Relaxed structures: MoTe2

In MoTe2, every Mo atom was replaced by V, W or Re. Each began in the structure of MoTe2, and the atoms and the lattice relaxed within its symmetry.

VTe2 (P-6m2), spin-polarized, relaxed in rVV10:
{"group": "P-6m2", "cell": {"a": 3.65, "c": 21.374}, "sites": [["Te", "2g", 0, 0, 0.2421], ["Te", "2g", 0, 0, 0.4064], ["Te", "2h", "1/3", "2/3", 0.0821], ["V", "1a", 0, 0, 0], ["V", "2h", "1/3", "2/3", 0.3242]]}

ReTe2 (P-6m2), unstable to distortion according to a learned potential, relaxed in rVV10:
{"group": "P-6m2", "cell": {"a": 3.746, "c": 20.908}, "sites": [["Re", "1a", 0, 0, 0], ["Re", "2h", "1/3", "2/3", 0.3222], ["Te", "2g", 0, 0, 0.242], ["Te", "2g", 0, 0, 0.4022], ["Te", "2h", "1/3", "2/3", 0.0801]]}

VTe2 (P-6m2), held on the lattice of MoTe2, spin-polarized, relaxed in rVV10:
{"group": "P-6m2", "cell": {"a": 3.596, "c": 21.976}, "sites": [["Te", "2g", 0, 0, 0.2437], ["Te", "2g", 0, 0, 0.4056], ["Te", "2h", "1/3", "2/3", 0.0809], ["V", "1a", 0, 0, 0], ["V", "2h", "1/3", "2/3", 0.3246]]}
